Relaxed structures: PdCu3

In PdCu3, every Pd atom was replaced by Li, Rh or Ir. Each began in the structure of PdCu3, and the atoms and the lattice relaxed within its symmetry.

PdCu3 (Pmm2), relaxed in r2SCAN (our DFT code):
{"group": "Pmm2", "cell": {"a": 2.71, "b": 4.212, "c": 4.369}, "sites": [["Cu", "1b", 0, 0.5, 0.3618], ["Cu", "1c", 0.5, 0, 0.5009], ["Cu", "1d", 0.5, 0.5, 0.8501], ["Pd", "1a", 0, 0, 0.0005]]}

PdCu3 (Pmm2), relaxed in PBEsol (our DFT code):
{"group": "Pmm2", "cell": {"a": 2.688, "b": 4.196, "c": 4.356}, "sites": [["Cu", "1b", 0, 0.5, 0.3602], ["Cu", "1c", 0.5, 0, 0.5019], ["Cu", "1d", 0.5, 0.5, 0.8497], ["Pd", "1a", 0, 0, 0.0015]]}

PdCu3 (Pmm2), relaxed in AM05 (VASP):
{"group": "Pmm2", "cell": {"a": 2.688, "b": 4.196, "c": 4.355}, "sites": [["Cu", "1b", 0, 0.5, 0.3602], ["Cu", "1c", 0.5, 0, 0.5014], ["Cu", "1d", 0.5, 0.5, 0.8509], ["Pd", "1a", 0, 0, 0.0008]]}

PdCu3 (Pmm2), relaxed in optB88-vdW (SIESTA):
{"group": "Pmm2", "cell": {"a": 2.733, "b": 4.269, "c": 4.417}, "sites": [["Cu", "1b", 0, 0.5, 0.3622], ["Cu", "1c", 0.5, 0, 0.4999], ["Cu", "1d", 0.5, 0.5, 0.8512], ["Pd", "1a", 0, 0, 0]]}

LiCu3 (Pmm2), relaxed in PBEsol (our DFT code):
{"group": "Pmm2", "cell": {"a": 2.518, "b": 4.154, "c": 4.396}, "sites": [["Cu", "1b", 0, 0.5, 0.3457], ["Cu", "1c", 0.5, 0, 0.5127], ["Cu", "1d", 0.5, 0.5, 0.8396], ["Li", "1a", 0, 0, 0.0153]]}

LiCu3 (Pmm2), relaxed in AM05 (VASP):
{"group": "Pmm2", "cell": {"a": 2.524, "b": 4.159, "c": 4.403}, "sites": [["Cu", "1b", 0, 0.5, 0.3463], ["Cu", "1c", 0.5, 0, 0.5122], ["Cu", "1d", 0.5, 0.5, 0.8397], ["Li", "1a", 0, 0, 0.015]]}

LiCu3 (Pmm2), relaxed in optB88-vdW (SIESTA):
{"group": "Pmm2", "cell": {"a": 2.568, "b": 4.203, "c": 4.441}, "sites": [["Cu", "1b", 0, 0.5, 0.3452], ["Cu", "1c", 0.5, 0, 0.5125], ["Cu", "1d", 0.5, 0.5, 0.8423], ["Li", "1a", 0, 0, 0.0134]]}

RhCu3 (Pmm2), relaxed in PBEsol (our DFT code):
{"group": "Pmm2", "cell": {"a": 2.638, "b": 4.201, "c": 4.346}, "sites": [["Cu", "1b", 0, 0.5, 0.3604], ["Cu", "1c", 0.5, 0, 0.4983], ["Cu", "1d", 0.5, 0.5, 0.8587], ["Rh", "1a", 0, 0, 0.9959]]}

RhCu3 (Pmm2), relaxed in AM05 (VASP):
{"group": "Pmm2", "cell": {"a": 2.635, "b": 4.201, "c": 4.347}, "sites": [["Cu", "1b", 0, 0.5, 0.36], ["Cu", "1c", 0.5, 0, 0.4985], ["Cu", "1d", 0.5, 0.5, 0.8588], ["Rh", "1a", 0, 0, 0.996]]}

RhCu3 (Pmm2), relaxed in optB88-vdW (SIESTA):
{"group": "Pmm2", "cell": {"a": 2.737, "b": 4.256, "c": 4.337}, "sites": [["Cu", "1b", 0, 0.5, 0.3768], ["Cu", "1c", 0.5, 0, 0.4818], ["Cu", "1d", 0.5, 0.5, 0.8751], ["Rh", "1a", 0, 0, 0.9795]]}

IrCu3 (Pmm2), relaxed in r2SCAN (our DFT code):
{"group": "Pmm2", "cell": {"a": 2.672, "b": 4.24, "c": 4.361}, "sites": [["Cu", "1b", 0, 0.5, 0.3641], ["Cu", "1c", 0.5, 0, 0.4925], ["Cu", "1d", 0.5, 0.5, 0.8666], ["Ir", "1a", 0, 0, 0.9902]]}

IrCu3 (Pmm2), relaxed in AM05 (VASP):
{"group": "Pmm2", "cell": {"a": 2.642, "b": 4.226, "c": 4.367}, "sites": [["Cu", "1b", 0, 0.5, 0.3596], ["Cu", "1c", 0.5, 0, 0.497], ["Cu", "1d", 0.5, 0.5, 0.8616], ["Ir", "1a", 0, 0, 0.995]]}

IrCu3 (Pmm2), relaxed in optB88-vdW (SIESTA):
{"group": "Pmm2", "cell": {"a": 2.699, "b": 4.296, "c": 4.407}, "sites": [["Cu", "1b", 0, 0.5, 0.3675], ["Cu", "1c", 0.5, 0, 0.4897], ["Cu", "1d", 0.5, 0.5, 0.868], ["Ir", "1a", 0, 0, 0.9881]]}

LiCu3 (Pmm2), held on the lattice of PdCu3, relaxed in r2SCAN (our DFT code):
{"group": "Pmm2", "cell": {"a": 2.711, "b": 4.212, "c": 4.368}, "sites": [["Cu", "1b", 0, 0.5, 0.3641], ["Cu", "1c", 0.5, 0, 0.4974], ["Cu", "1d", 0.5, 0.5, 0.8524], ["Li", "1a", 0, 0, 0.9994]]}

LiCu3 (Pmm2), held on the lattice of PdCu3, relaxed in PBEsol (our DFT code):
{"group": "Pmm2", "cell": {"a": 2.689, "b": 4.196, "c": 4.355}, "sites": [["Cu", "1b", 0, 0.5, 0.363], ["Cu", "1c", 0.5, 0, 0.4978], ["Cu", "1d", 0.5, 0.5, 0.8522], ["Li", "1a", 0, 0, 0.0003]]}

LiCu3 (Pmm2), held on the lattice of PdCu3, relaxed in AM05 (VASP):
{"group": "Pmm2", "cell": {"a": 2.688, "b": 4.197, "c": 4.355}, "sites": [["Cu", "1b", 0, 0.5, 0.3631], ["Cu", "1c", 0.5, 0, 0.4976], ["Cu", "1d", 0.5, 0.5, 0.8525], ["Li", "1a", 0, 0, 0.0002]]}

LiCu3 (Pmm2), held on the lattice of PdCu3, relaxed in optB88-vdW (SIESTA):
{"group": "Pmm2", "cell": {"a": 2.734, "b": 4.269, "c": 4.415}, "sites": [["Cu", "1b", 0, 0.5, 0.3621], ["Cu", "1c", 0.5, 0, 0.4974], ["Cu", "1d", 0.5, 0.5, 0.8555], ["Li", "1a", 0, 0, 0.9982]]}
